Monoclinic Y2NiIn from first principles

Y2NiIn was built from Y2NiZn (P21/m) by replacing Zn by In.

How was it computed?
Structure relaxed by r2SCAN in the program VASP. Relaxed separately: PBEsol (VASP).

Computing times, on virtual CPUs of a shared Intel Xeon server
Method | k-points | One run
r2SCAN (VASP) | 8×9×6 | not given
r2SCAN (GPAW) | 8×9×6 | 21 min on 8 CPUs
PBEsol (VASP) | 8×9×6 | not given
OFR2 (VASP) | 8×9×6 | not given
One run is the wall time to compute the 8-atom cell from scratch, at fixed geometry with those k-points, plus any analysis of its bands, orbitals and charges, which differs between methods.

The properties listed below are for a state with no moment on Ni. The density of states is a broadened average over interpolated bands, and can be 20% or more from the value at the Fermi level itself.

What does the calculation predict?
Property | r2SCAN | PBEsol
Formation energy (eV/atom) | −0.470 | −0.434
Volume per atom (Å³) | 23.08 | 22.18
Density of states at E_F (states/eV per atom) | 0.52 | 0.60

It has no band gap in r2SCAN. The machine-learned potential SevenNet-0 has no result, as it relaxes the parent to another structure.

Where are the atoms?
The crystal is monoclinic (P21/m). Its primitive cell in POSCAR format:
Y2NiIn
1.0
-2.2135 0 -5.7192
0 4.8018 0
6.8097 0 0.2232
Ni In Y
2 2 4
Direct
0.2024 0.75 0.8409
0.7976 0.25 0.1591
0.5909 0.75 0.2677
0.4091 0.25 0.7323
0.1561 0.75 0.4281
0.8439 0.25 0.5719
0.757 0.75 0.8984
0.243 0.25 0.1016